Computed properties of WTiO4 (Pnna)

WTiO4 was derived from WSnO4 (Pnna) by replacing Sn by Ti.

Method
The geometry is from PBEsol (Quantum ESPRESSO, 60 Ry cutoff) under symmetry constraints. Values from the machine-learned potential CHGNet 0.3.0 follow a separate relaxation.

Computing times, on virtual CPUs of a shared Intel Xeon server
Method | k-points | One run
PBEsol (Quantum ESPRESSO) | 5×3×6 | 3.4 min on 16 CPUs
r2SCAN (VASP) | 5×3×6 | not given
CHGNet 0.3.0 | n/a | under 1 s on 1 CPU
One run is the wall time to compute the 24-atom cell from scratch, at fixed geometry with those k-points, plus any analysis of its bands, orbitals and charges, which differs between methods.

An atom moved by 1.1 Å as the cell relaxed, so its bonds may not be those that it was built with. The cell's proportions changed by 26% as it relaxed. The density of states is a broadened average over interpolated bands, and can be 20% or more from the value at the Fermi level itself.

Properties
Method | Formation energy (eV/atom) | Volume per atom (Å³) | Bulk modulus (GPa) | Density of states within 0.4 eV of E_F (states/eV per atom)
PBEsol | −2.354 | 9.72 | n/a | 0.41
CHGNet 0.3.0 | n/a | 10.63 | 175 | n/a

It has no band gap in PBEsol, and the states at the Fermi level are mainly Ti d and W d.

Stability
At 0 K, CHGNet 0.3.0 finds no imaginary vibration at the zone centre.

Structure
{"space_group": "Pnna (No. 52)", "abc_angstrom": [4.89, 9.448, 5.049], "angles": [90, 90, 90], "sites": [["O", "8e", 0.9462, 0.1271, 0.067], ["O", "8e", 0.3211, 0.3535, 0.0615], ["Ti", "4c", 0.25, 0, 0.197], ["W", "4d", 0.1385, 0.25, 0.75]]}